Computed properties of AgAuPbO2 (C2/c)

The starting structure is a calculated one, made by putting other elements into a structure from the Materials Project or the Crystallography Open Database and relaxing it with the learned potential PET-OMat.

Structure relaxed by r2SCAN in the program VASP. Also run on that structure: the hybrid HSE06 (VASP). Relaxed separately: PBEsol (VASP).

Computing times, on virtual CPUs of a shared AMD EPYC server
Method | k-points | One run
r2SCAN (VASP) | 5×5×6 | 4.4 min on 2 CPUs
PBEsol (VASP) | 5×5×6 | 4.4 min on 1 CPU
LAK (VASP) | 5×5×6 | 7.6 min on 1 CPU
SCAN+rVV10 (VASP) | 5×5×6 | 3.5 min on 4 CPUs
PBE0 (VASP) | 3×3×3 | 3.9 min on 16 CPUs
HSE06 (VASP) | 3×3×3 | 3.7 min on 16 CPUs
One run is the wall time to compute the 10-atom cell from scratch, at fixed geometry with those k-points, plus any analysis of its bands, orbitals and charges, which differs between methods.

Spin-orbit coupling is left out of the properties listed below, though the crystal holds Pb.

Property | r2SCAN | HSE06 | PBEsol
Band gap (eV) | 1.09 | 1.67 | 0.50
Formation energy (eV/atom) | −0.640 | n/a | −0.537
Volume per atom (Å³) | 17.91 | n/a | 17.18
Bulk modulus (GPa) | 52 | n/a | 55
Harmonic-mean electron mass (m_e) | 0.444 | n/a | 0.413
Harmonic-mean hole mass (m_e) | 0.58 | n/a | 0.51

In r2SCAN the gap is indirect; the valence edge is mainly Au d and O p. PBE0 typically makes a semiconductor's gap 0.5 eV too wide. The hybrid PBE0 in the program VASP disagrees on the band gap, giving 2.36 eV.

At 0 K, PBEsol finds no imaginary vibration at the zone centre.

The crystal is monoclinic (C2/c). Its primitive cell in POSCAR format:
AgAuPbO2
1.0
4.2548 -4.5413 0.0488
4.2548 4.5413 0.0488
-4.1848 0 4.5877
O Ag Au Pb
4 2 2 2
Direct
0.7507 0.6342 0.7595
0.2493 0.3658 0.2405
0.3658 0.2493 0.7405
0.6342 0.7507 0.2595
0 0.5 0
0.5 0 0.5
0 0 0
0 0 0.5
0.6182 0.3818 0.25
0.3818 0.6182 0.75

Pb has 4 O at 2.26 to 2.47 Å.